Relaxed structures: PtAu

Films of PtAu with (11-20) faces were cut to different thicknesses. Each has the bulk's composition, and bare surfaces. The in-plane lattice was held at the bulk's, and all atoms relaxed.

PtAu (P-6m2), relaxed in PBEsol:
{"group": "P-6m2", "cell": {"a": 2.783, "c": 4.77}, "sites": [["Au", "1b", 0, 0, 0.5], ["Pt", "1e", "2/3", "1/3", 0]]}

The (11-20) surface of PtAu (P-6m2), 5.6 Å film, relaxed in PBEsol:
8
Lattice="4.7697 0 0 0 4.821 0 0 0 17.1749" pbc="T T F"
Au 2.385 2.549 6.539
Pt 0 3.865 6.798
Au 2.385 0.135 7.717
Pt 0 1.486 7.683
Au 2.385 2.546 9.458
Pt 0 3.896 9.492
Pt 0 1.455 10.377
Au 2.385 0.138 10.636

The (11-20) surface of PtAu (P-6m2), 7.0 Å film, relaxed in PBEsol:
10
Lattice="4.7697 0 0 0 4.821 0 0 0 18.5665" pbc="T T F"
Au 2.385 2.537 6.474
Pt 0 3.878 6.728
Au 2.385 0.124 7.683
Pt 0 1.5 7.887
Au 2.385 2.469 9.283
Pt 0 3.951 9.283
Pt 0 1.5 10.679
Au 2.385 0.124 10.884
Pt 0 3.878 11.838
Au 2.385 2.537 12.093

The (11-20) surface of PtAu (P-6m2), 8.3 Å film, relaxed in PBEsol:
12
Lattice="4.7697 0 0 0 4.821 0 0 0 19.9582" pbc="T T F"
Au 2.385 2.53 6.448
Pt 0 3.857 6.763
Au 2.385 0.121 7.66
Pt 0 1.502 7.932
Au 2.385 2.476 9.284
Pt 0 3.978 9.343
Pt 0 1.568 10.615
Au 2.385 0.066 10.674
Pt 0 3.912 12.026
Au 2.385 2.531 12.298
Pt 0 1.446 13.195
Au 2.385 0.119 13.51

The (11-20) surface of PtAu (P-6m2), 9.7 Å film, relaxed in PBEsol:
14
Lattice="4.7697 0 0 0 4.821 0 0 0 21.3498" pbc="T T F"
Au 2.385 2.541 6.422
Pt 0 3.852 6.759
Au 2.385 0.129 7.61
Pt 0 1.493 7.952
Au 2.385 2.468 9.239
Pt 0 3.972 9.365
Au 2.385 0.054 10.675
Pt 0 1.568 10.675
Pt 0 3.972 11.985
Au 2.385 2.468 12.111
Pt 0 1.493 13.397
Au 2.385 0.129 13.74
Pt 0 3.852 14.591
Au 2.385 2.541 14.928
